Relaxed structures: GaP

Biaxial strain was applied to GaP in the (001) plane. Positive strain is tensile. The atoms and the rest of the lattice relaxed, so that the only stress is the imposed one.

GaP (F-43m), -1% biaxial strain in the (001) plane, relaxed in PBEsol (Quantum ESPRESSO):
{"group": "I-4m2", "cell": {"a": 3.807, "c": 5.485}, "sites": [["Ga", "2a", 0, 0, 0], ["P", "2d", 0, 0.5, 0.75]]}

GaP (F-43m), -1% biaxial strain in the (001) plane, relaxed in r2SCAN (VASP):
{"group": "I-4m2", "cell": {"a": 3.817, "c": 5.498}, "sites": [["Ga", "2a", 0, 0, 0], ["P", "2d", 0, 0.5, 0.75]]}

GaP (F-43m), -1% biaxial strain in the (001) plane, relaxed in LDA (SIESTA):
{"group": "I-4m2", "cell": {"a": 3.792, "c": 5.465}, "sites": [["Ga", "2a", 0, 0, 0], ["P", "2d", 0, 0.5, 0.75]]}

GaP (F-43m), -0.5% biaxial strain in the (001) plane, relaxed in PBEsol (Quantum ESPRESSO):
{"group": "I-4m2", "cell": {"a": 3.826, "c": 5.46}, "sites": [["Ga", "2a", 0, 0, 0], ["P", "2d", 0, 0.5, 0.75]]}

GaP (F-43m), -0.5% biaxial strain in the (001) plane, relaxed in r2SCAN (VASP):
{"group": "I-4m2", "cell": {"a": 3.836, "c": 5.475}, "sites": [["Ga", "2a", 0, 0, 0], ["P", "2d", 0, 0.5, 0.75]]}

GaP (F-43m), -0.5% biaxial strain in the (001) plane, relaxed in LDA (SIESTA):
{"group": "I-4m2", "cell": {"a": 3.811, "c": 5.441}, "sites": [["Ga", "2a", 0, 0, 0], ["P", "2d", 0, 0.5, 0.75]]}

GaP (F-43m), +0.5% biaxial strain in the (001) plane, relaxed in PBEsol (Quantum ESPRESSO):
{"group": "I-4m2", "cell": {"a": 3.864, "c": 5.411}, "sites": [["Ga", "2a", 0, 0, 0], ["P", "2c", 0, 0.5, 0.25]]}

GaP (F-43m), +0.5% biaxial strain in the (001) plane, relaxed in r2SCAN (VASP):
{"group": "I-4m2", "cell": {"a": 3.875, "c": 5.429}, "sites": [["Ga", "2a", 0, 0, 0], ["P", "2c", 0, 0.5, 0.25]]}

GaP (F-43m), +0.5% biaxial strain in the (001) plane, relaxed in LDA (SIESTA):
{"group": "I-4m2", "cell": {"a": 3.85, "c": 5.393}, "sites": [["Ga", "2a", 0, 0, 0], ["P", "2d", 0, 0.5, 0.75]]}

GaP (F-43m), +1% biaxial strain in the (001) plane, relaxed in PBEsol (Quantum ESPRESSO):
{"group": "I-4m2", "cell": {"a": 3.884, "c": 5.384}, "sites": [["Ga", "2a", 0, 0, 0], ["P", "2c", 0, 0.5, 0.25]]}

GaP (F-43m), +1% biaxial strain in the (001) plane, relaxed in r2SCAN (VASP):
{"group": "I-4m2", "cell": {"a": 3.894, "c": 5.405}, "sites": [["Ga", "2a", 0, 0, 0], ["P", "2c", 0, 0.5, 0.25]]}

GaP (F-43m), +1% biaxial strain in the (001) plane, relaxed in LDA (SIESTA):
{"group": "I-4m2", "cell": {"a": 3.869, "c": 5.369}, "sites": [["Ga", "2a", 0, 0, 0], ["P", "2c", 0, 0.5, 0.25]]}

GaP (F-43m), +1% biaxial strain in the (001) plane, other dimensions held, relaxed in PBEsol (Quantum ESPRESSO):
{"group": "I-4m2", "cell": {"a": 3.884, "c": 5.438}, "sites": [["Ga", "2a", 0, 0, 0], ["P", "2c", 0, 0.5, 0.25]]}

GaP (F-43m), +1% biaxial strain in the (001) plane, other dimensions held, relaxed in r2SCAN (VASP):
{"group": "I-4m2", "cell": {"a": 3.894, "c": 5.453}, "sites": [["Ga", "2a", 0, 0, 0], ["P", "2c", 0, 0.5, 0.25]]}

GaP (F-43m), +1% biaxial strain in the (001) plane, other dimensions held, relaxed in LDA (SIESTA):
{"group": "I-4m2", "cell": {"a": 3.869, "c": 5.417}, "sites": [["Ga", "2a", 0, 0, 0], ["P", "2c", 0, 0.5, 0.25]]}
